Computed properties of Lu3In2As5 (C2/m)

Lu3In2As5 was derived from Lu3In2N5 (C2/m; itself made from LuN by substitution) by replacing N by As.

How was it computed?
The geometry is from LDA (VASP, 520 eV cutoff) under symmetry constraints. Values from the machine-learned potential SevenNet-l3i5 follow a separate relaxation.

Computing times, on virtual CPUs of a shared server
Method | k-points | One run
LDA (VASP) | 9×9×9 | 6 min on 16 CPUs
SevenNet-l3i5 | n/a | under 1 s on 1 CPU
One run is the wall time to compute the 10-atom cell from scratch, at fixed geometry with those k-points, plus any analysis of its bands, orbitals and charges, which differs between methods.

The density of states is a broadened average over interpolated bands, and can be 20% or more from the value at the Fermi level itself.

Where are the atoms?
data_Lu3In2As5
_symmetry_space_group_name_H-M 'C2/m'
_symmetry_Int_Tables_number 12
_cell_length_a 13.137
_cell_length_b 3.979
_cell_length_c 9.743
_cell_angle_alpha 90
_cell_angle_beta 119.8
_cell_angle_gamma 90
loop_
_atom_site_label
_atom_site_fract_x
_atom_site_fract_y
_atom_site_fract_z
As1 0.3981 0 0.0982
As2 0.1983 0 0.3018
As3 0 0 0.5
In1 0.7973 0 0.1996
Lu1 0 0 0
Lu2 0.4006 0 0.5989

What does the calculation predict?
Property | LDA | SevenNet-l3i5
Formation energy (eV/atom) | −0.802 | −0.831
Volume per atom (Å³) | 22.10 | 23.56
Bulk modulus (GPa) | n/a | 70
Density of states at E_F (states/eV per atom) | 0.22 | n/a

It has no band gap in LDA.

What is known of its stability?
At 0 K, SevenNet-l3i5 finds no imaginary vibration in a supercell of 80 atoms.